Relaxed structures: AlP

Superlattices of AlP and AlAs were built with (111) interfaces. Each has n planes of P and then n of As, and n was varied. Each stands free: its atoms and lattice relaxed, so the two kinds of layer share one in-plane lattice. The two pure crystals are given unstrained, in the same structure.

AlP (F-43m), relaxed in PBE+D3(BJ) (GPAW):
{"group": "F-43m", "cell": {"a": 5.457}, "sites": [["Al", "4a", 0, 0, 0], ["P", "4c", 0.25, 0.25, 0.25]]}

AlP (F-43m), relaxed in LDA (SIESTA):
{"group": "F-43m", "cell": {"a": 5.449}, "sites": [["Al", "4a", 0, 0, 0], ["P", "4c", 0.25, 0.25, 0.25]]}

Al2AsP (R3m), 1 + 1 superlattice, relaxed in PBEsol (VASP):
{"group": "R3m", "cell": {"a": 3.941, "c": 19.316}, "sites": [["Al", "3a", 0, 0, 0.0025], ["Al", "3a", 0, 0, 0.4974], ["As", "3a", 0, 0, 0.8754], ["P", "3a", 0, 0, 0.3747]]}

Al2AsP (R3m), 1 + 1 superlattice, relaxed in PBE+D3(BJ) (GPAW):
{"group": "R3m", "cell": {"a": 3.933, "c": 19.277}, "sites": [["Al", "3a", 0, 0, 0.5027], ["Al", "3a", 0, 0, 0.9974], ["As", "3a", 0, 0, 0.1246], ["P", "3a", 0, 0, 0.6254]]}

Al2AsP (R3m), 1 + 1 superlattice, relaxed in r2SCAN (VASP):
{"group": "R3m", "cell": {"a": 3.94, "c": 19.309}, "sites": [["Al", "3a", 0, 0, 0.0024], ["Al", "3a", 0, 0, 0.4975], ["As", "3a", 0, 0, 0.8753], ["P", "3a", 0, 0, 0.3748]]}

Al2AsP (R3m), 1 + 1 superlattice, relaxed in LDA (SIESTA):
{"group": "R3m", "cell": {"a": 3.926, "c": 19.236}, "sites": [["Al", "3a", 0, 0, 0.5025], ["Al", "3a", 0, 0, 0.9975], ["As", "3a", 0, 0, 0.1247], ["P", "3a", 0, 0, 0.6253]]}

Al2AsP (R3m), 2 + 2 superlattice, relaxed in PBEsol (VASP):
{"group": "R3m", "cell": {"a": 3.942, "c": 38.627}, "sites": [["Al", "3a", 0, 0, 0.0025], ["Al", "3a", 0, 0, 0.25], ["Al", "3a", 0, 0, 0.4975], ["Al", "3a", 0, 0, 0.75], ["As", "3a", 0, 0, 0.1865], ["As", "3a", 0, 0, 0.9389], ["P", "3a", 0, 0, 0.4362], ["P", "3a", 0, 0, 0.6886]]}

Al2AsP (P3m1), 3 + 3 superlattice, relaxed in PBEsol (VASP):
{"group": "P3m1", "cell": {"a": 3.942, "c": 19.317}, "sites": [["Al", "1a", 0, 0, 0.5074], ["Al", "1a", 0, 0, 0.9926], ["Al", "1b", "1/3", "2/3", 0.3358], ["Al", "1b", "1/3", "2/3", 0.8309], ["Al", "1c", "2/3", "1/3", 0.1643], ["Al", "1c", "2/3", "1/3", 0.6691], ["As", "1a", 0, 0, 0.1198], ["As", "1b", "1/3", "2/3", 0.4629], ["As", "1c", "2/3", "1/3", 0.2914], ["P", "1a", 0, 0, 0.6301], ["P", "1b", "1/3", "2/3", 0.9538], ["P", "1c", "2/3", "1/3", 0.7919]]}
